Relaxed structures: InBi

Films of InBi with (001) faces were cut to different thicknesses. Each has the bulk's composition, and bare surfaces. The in-plane lattice was held at the bulk's, and all atoms relaxed.

The (001) surface of InBi (P4/nmm), 4.9 Å film, relaxed in PBEsol (GPAW):
4
Lattice="4.8727 0 0 0 4.8727 0 0 0 16.8598" pbc="T T F"
Bi 0 2.436 6.581
In 0 0 8.43
In 2.436 2.436 8.43
Bi 2.436 0 10.279

The (001) surface of InBi (P4/nmm), 9.8 Å film, relaxed in PBEsol (GPAW):
8
Lattice="4.8727 0 0 0 4.8727 0 0 0 21.7701" pbc="T T F"
Bi 0 2.436 6.617
In 0 0 8.417
In 2.436 2.436 8.417
Bi 2.436 0 10.344
Bi 0 2.436 11.426
In 0 0 13.353
In 2.436 2.436 13.353
Bi 2.436 0 15.153

The (001) surface of InBi (P4/nmm), 14.7 Å film, relaxed in PBEsol (GPAW):
12
Lattice="4.8727 0 0 0 4.8727 0 0 0 26.6804" pbc="T T F"
Bi 0 2.436 6.634
In 0 0 8.444
In 2.436 2.436 8.444
Bi 2.436 0 10.379
Bi 0 2.436 11.427
In 0 0 13.34
In 2.436 2.436 13.34
Bi 2.436 0 15.253
Bi 0 2.436 16.301
In 0 0 18.237
In 2.436 2.436 18.237
Bi 2.436 0 20.047

The (001) surface of InBi (P4/nmm), 19.6 Å film, relaxed in PBEsol (GPAW):
16
Lattice="4.8727 0 0 0 4.8727 0 0 0 31.5908" pbc="T T F"
Bi 0 2.436 6.636
In 0 0 8.425
In 2.436 2.436 8.425
Bi 2.436 0 10.356
Bi 0 2.436 11.407
In 0 0 13.324
In 2.436 2.436 13.324
Bi 2.436 0 15.224
Bi 0 2.436 16.366
In 0 0 18.267
In 2.436 2.436 18.267
Bi 2.436 0 20.183
Bi 0 2.436 21.234
In 0 0 23.166
In 2.436 2.436 23.166
Bi 2.436 0 24.955
